Relaxed structures: Ca3Ag4Al7

One point defect at a time was put into Ca3Ag4Al7: Al vacancy (10-fold site); Ag vacancy (9-fold site); O interstitial. The perfect cell has 28 atoms. Its lattice was held, and the atoms relaxed.

A neutral Al vacancy (10-fold site) in Ca3Ag4Al7 (P-1), 28-atom cell, relaxed in r2SCAN:
27
Lattice="-8.0158 -2.1924 0.0155 -2.431 2.1924 -7.9654 0 -8.7696 0" pbc="T T T"
Ca -2.437 -2.16 -7.958
Ca -2.444 2.157 -7.936
Al -7.779 -6.531 -7.777
Al -7.62 -2.222 -7.817
Ag -5.318 -6.582 -6.766
Ag -5.212 -2.199 -6.607
Ag -9.413 -2.198 -5.703
Ag -9.451 -6.576 -5.647
Al -4.086 -4.441 -5.598
Al -4.071 0.035 -5.586
Ca -7.289 -8.766 -5.505
Ca -7.265 -4.385 -5.369
Al -2.588 -2.18 -4.735
Al -2.469 -6.599 -4.645
Al -5.168 -6.648 -4.049
Al -5.203 -2.1 -3.956
Al -7.797 -6.572 -3.187
Al -7.845 -2.193 -3.186
Ca -3.249 -4.376 -2.494
Ca -3.137 -0.012 -2.429
Al -6.389 -8.781 -2.34
Ag -1.026 -6.557 -2.271
Ag -0.972 -2.212 -2.312
Ag -5.274 -6.545 -1.376
Ag -5.226 -2.202 -1.282
Al -2.814 -6.527 -0.179
Al -2.76 -2.25 -0.177

A neutral Al vacancy (10-fold site) in Ca3Ag4Al7 (P-1), 28-atom cell, relaxed in PBEsol:
27
Lattice="-7.97 -2.178 0.0231 -2.4095 2.1781 -7.8994 0.0002 -8.7127 -0.0001" pbc="T T T"
Ca -2.423 -2.158 -7.883
Ca -2.42 2.15 -7.878
Al -7.609 -2.213 -7.753
Al -7.747 -6.477 -7.698
Ag -5.281 -6.54 -6.71
Ag -5.191 -2.182 -6.556
Ag -9.343 -2.183 -5.665
Ag -9.389 -6.532 -5.587
Ca -7.221 -8.706 -5.484
Al -4.049 -4.404 -5.539
Al -4.028 0.031 -5.529
Ca -7.196 -4.359 -5.333
Al -2.395 -6.562 -4.573
Al -2.49 -2.158 -4.637
Al -5.132 -6.595 -4.012
Al -5.166 -2.109 -3.915
Al -7.815 -6.537 -3.192
Al -7.883 -2.169 -3.217
Ca -3.234 -4.35 -2.459
Ca -3.14 -0.008 -2.39
Al -6.358 -8.734 -2.336
Ag -0.958 -2.194 -2.278
Ag -1.018 -6.518 -2.211
Ag -5.253 -6.504 -1.368
Ag -5.177 -2.179 -1.253
Al -2.801 -6.483 -0.183
Al -2.708 -2.234 -0.188

A neutral Ag vacancy (9-fold site) in Ca3Ag4Al7 (P-1), 28-atom cell, relaxed in r2SCAN:
27
Lattice="-8.0158 -2.1924 0.0155 -2.431 2.1924 -7.9654 0 -8.7696 0" pbc="T T T"
Ca -2.426 -6.587 -7.93
Al -7.759 -6.597 -7.769
Al -7.693 -2.173 -7.761
Ag -5.287 -6.565 -6.705
Ag -5.208 -2.207 -6.66
Ag -9.455 -6.561 -5.595
Al -4.099 -4.434 -5.592
Ag -9.445 -2.209 -5.607
Al -4.108 0.044 -5.573
Ca -7.293 -4.383 -5.501
Ca -7.322 -8.771 -5.446
Al -2.668 -2.189 -4.858
Al -2.557 -6.583 -4.654
Al -5.198 -6.579 -3.972
Al -5.204 -2.186 -3.977
Al -7.852 -6.538 -3.271
Al -7.833 -2.232 -3.231
Ca -3.084 -4.3 -2.481
Ca -3.071 -0.092 -2.458
Al -6.314 -8.743 -2.412
Al -6.42 -4.408 -2.384
Ag -0.962 -6.578 -2.29
Ag -5.149 -6.566 -1.265
Ag -5.242 -2.206 -1.31
Al -2.702 -6.569 -0.207
Al -2.922 -2.206 -0.085
Ca -7.991 -6.548 -0.038

A neutral Ag vacancy (9-fold site) in Ca3Ag4Al7 (P-1), 28-atom cell, relaxed in PBEsol:
27
Lattice="-7.97 -2.178 0.0231 -2.4095 2.1781 -7.8994 0.0002 -8.7127 -0.0001" pbc="T T T"
Ca -2.41 -6.545 -7.867
Al -7.721 -6.554 -7.693
Al -7.66 -2.16 -7.687
Ag -5.253 -6.523 -6.646
Ag -5.184 -2.19 -6.604
Ag -9.397 -6.522 -5.573
Ag -9.381 -2.19 -5.583
Ca -7.226 -4.357 -5.472
Al -4.061 -4.396 -5.528
Al -4.063 0.037 -5.516
Ca -7.254 -8.713 -5.411
Al -2.553 -2.174 -4.731
Al -2.485 -6.541 -4.579
Al -5.168 -6.534 -3.936
Al -5.164 -2.176 -3.941
Al -7.873 -6.479 -3.264
Al -7.857 -2.237 -3.234
Al -6.289 -8.689 -2.397
Al -6.396 -4.378 -2.369
Ca -3.086 -4.289 -2.437
Ca -3.084 -0.07 -2.416
Ag -0.951 -6.537 -2.266
Ag -5.204 -2.192 -1.289
Ag -5.123 -6.522 -1.247
Al -2.674 -6.525 -0.21
Al -2.859 -2.189 -0.108
Ca -7.956 -6.508 -0.019

A neutral O interstitial in Ca3Ag4Al7 (P-1), 28-atom cell, relaxed in r2SCAN:
29
Lattice="-8.0158 -2.1924 0.0155 -2.431 2.1924 -7.9654 0 -8.7696 0" pbc="T T T"
Al -7.588 -6.663 -7.847
Al -7.827 -2.229 -7.797
Ag -5.319 -2.195 -6.821
Ag -5.193 -6.61 -6.627
Ag -9.305 -6.672 -5.86
Al -3.906 -4.414 -5.681
Ca -7.226 -4.418 -5.579
Ag -9.477 -2.251 -5.64
Al -4.074 -0.062 -5.596
Ca -7.235 -0.088 -5.519
Al -2.491 -6.584 -4.704
Al -2.197 -2.346 -4.64
O -3.786 -3.224 -4.245
Al -5.289 -2.153 -4.055
Al -5.239 -6.597 -3.956
Al -8.025 -6.582 -3.387
Al -7.889 -2.26 -3.292
Ca -3.107 0.03 -2.496
Al -6.315 -8.782 -2.428
Al -6.408 -4.475 -2.358
Ca -3.176 -4.448 -2.389
Ag -0.938 -6.605 -2.309
Ag -0.996 -2.211 -2.236
Ag -5.163 -2.247 -1.324
Ag -5.113 -6.631 -1.248
Al -2.621 -6.637 -0.165
Al -2.712 -2.148 -0.211
Ca -7.988 -6.626 -0.026
Ca -7.974 -2.23 -0.01

A neutral O interstitial in Ca3Ag4Al7 (P-1), 28-atom cell, relaxed in PBEsol:
29
Lattice="-7.97 -2.178 0.0231 -2.4095 2.1781 -7.8994 0.0002 -8.7127 -0.0001" pbc="T T T"
Al -7.545 -6.609 -7.768
Al -7.773 -2.215 -7.719
Ag -5.274 -2.191 -6.753
Ag -5.159 -6.571 -6.578
Ag -9.252 -6.627 -5.805
Al -3.889 -4.388 -5.626
Ag -9.416 -2.227 -5.613
Ca -7.171 -4.391 -5.535
Ca -7.175 -0.085 -5.479
Al -4.039 -0.064 -5.542
Al -2.419 -6.538 -4.631
Al -2.155 -2.311 -4.592
O -3.743 -3.195 -4.182
Al -5.279 -2.154 -4.01
Al -5.197 -6.55 -3.929
Al -7.996 -6.546 -3.369
Al -7.91 -2.242 -3.293
Ca -3.103 0.019 -2.465
Al -6.286 -8.728 -2.404
Al -6.358 -4.432 -2.358
Ca -3.156 -4.416 -2.355
Ag -0.935 -6.564 -2.274
Ag -0.973 -2.203 -2.198
Ag -5.13 -2.229 -1.296
Ag -5.088 -6.583 -1.244
Al -2.61 -6.6 -0.181
Al -2.686 -2.144 -0.211
Ca -7.941 -6.587 -0.016
Ca -7.929 -2.211 -0.003
